Relaxed structures: Se2S

In Se2S, every S atom was replaced by O or Te. Each began in the structure of Se2S, and the atoms and the lattice relaxed within its symmetry.

Se2S (C2), relaxed in r2SCAN+D3(BJ) (VASP):
{"group": "C2", "cell": {"a": 7.338, "b": 4.476, "c": 4.806, "beta": 90.62}, "sites": [["S", "2b", 0, 0.1663, 0.5], ["Se", "4c", 0.1139, 0.8629, 0.8253]]}

Se2S (C2), relaxed in rev-vdW-DF2 (VASP) (doubtful: it relaxed to a cell whose proportions differ from the given one's by over 8%):
{"group": "C2", "cell": {"a": 6.963, "b": 4.286, "c": 4.932, "beta": 91.26}, "sites": [["S", "2b", 0, 0.1812, 0.5], ["Se", "4c", 0.1231, 0.8554, 0.8265]]}

Se2S (C2), relaxed in BLYP+D3 (SIESTA):
{"group": "C2", "cell": {"a": 7.399, "b": 4.386, "c": 5.062, "beta": 90.1}, "sites": [["S", "2a", 0, 0.6239, 0], ["Se", "4c", 0.1185, 0.9412, 0.6752]]}

Se2O (C2), unstable to distortion according to a learned potential, relaxed in r2SCAN+D3(BJ) (VASP):
{"group": "C2", "cell": {"a": 6.766, "b": 4.111, "c": 4.305, "beta": 90.45}, "sites": [["O", "2a", 0, 0.6636, 0], ["Se", "4c", 0.1192, 0.9214, 0.6966]]}

Se2O (C2), unstable to distortion according to a learned potential, relaxed in rev-vdW-DF2 (VASP):
{"group": "C2", "cell": {"a": 6.51, "b": 3.991, "c": 4.394, "beta": 91.07}, "sites": [["O", "2b", 0, 0.147, 0.5], ["Se", "4c", 0.1288, 0.8725, 0.8068]]}

Se2Te (C2), relaxed in rev-vdW-DF2 (VASP):
{"group": "C2", "cell": {"a": 7.324, "b": 4.134, "c": 5.449, "beta": 91.24}, "sites": [["Se", "4c", 0.1244, 0.9735, 0.6624], ["Te", "2a", 0, 0.5594, 0]]}

Se2Te (C2), relaxed in BLYP+D3 (SIESTA):
{"group": "C2", "cell": {"a": 7.773, "b": 4.332, "c": 5.49, "beta": 91.1}, "sites": [["Se", "4c", 0.1175, 0.9692, 0.6635], ["Te", "2a", 0, 0.568, 0]]}
